Relaxed structures: Sc3GaAlN5

In Sc3GaAlN5, a fraction x of the Al atoms was replaced by In. Every composition used one cell of 20 atoms with 2 of these sites, and the atoms and the lattice relaxed.

Sc6Ga2AlInN10 (Amm2), relaxed in PBEsol (VASP):
{"group": "Amm2", "cell": {"a": 4.423, "b": 4.424, "c": 22.112}, "sites": [["Al", "2a", 0, 0, 0.5996], ["Ga", "2a", 0, 0, 0.3989], ["Ga", "2b", 0.5, 0, 0.8994], ["In", "2b", 0.5, 0, 0.0992], ["N", "2a", 0, 0, 0.0996], ["N", "2a", 0, 0, 0.3028], ["N", "2a", 0, 0, 0.5058], ["N", "2a", 0, 0, 0.6948], ["N", "2a", 0, 0, 0.8998], ["N", "2b", 0.5, 0, 0.2043], ["N", "2b", 0.5, 0, 0.4006], ["N", "2b", 0.5, 0, 0.5997], ["N", "2b", 0.5, 0, 0.8017], ["N", "2b", 0.5, 0, 0.9927], ["Sc", "2a", 0, 0, 0.1989], ["Sc", "2a", 0, 0, 0.803], ["Sc", "2a", 0, 0, 0.9986], ["Sc", "2b", 0.5, 0, 0.3025], ["Sc", "2b", 0.5, 0, 0.4986], ["Sc", "2b", 0.5, 0, 0.6994]]}

Sc3GaInN5 (Fmm2), relaxed in r2SCAN (VASP):
{"group": "Fmm2", "cell": {"a": 4.506, "b": 4.507, "c": 22.464}, "sites": [["Ga", "4a", 0, 0, 0.3991], ["In", "4a", 0, 0, 0.5994], ["N", "4a", 0, 0, 0.0992], ["N", "4a", 0, 0, 0.3039], ["N", "4a", 0, 0, 0.4927], ["N", "4a", 0, 0, 0.7043], ["N", "4a", 0, 0, 0.8993], ["Sc", "4a", 0, 0, 0.2031], ["Sc", "4a", 0, 0, 0.8046], ["Sc", "4a", 0, 0, 0.9944]]}

Sc3GaInN5 (started in Fmm2), relaxed in PBEsol (VASP):
{"group": "I4mm", "cell": {"a": 3.167, "c": 22.377}, "sites": [["Ga", "2a", 0, 0, 0.3989], ["In", "2a", 0, 0, 0.5996], ["N", "2a", 0, 0, 0.0993], ["N", "2a", 0, 0, 0.3032], ["N", "2a", 0, 0, 0.4928], ["N", "2a", 0, 0, 0.7046], ["N", "2a", 0, 0, 0.8993], ["Sc", "2a", 0, 0, 0.2033], ["Sc", "2a", 0, 0, 0.8043], ["Sc", "2a", 0, 0, 0.9947]]}
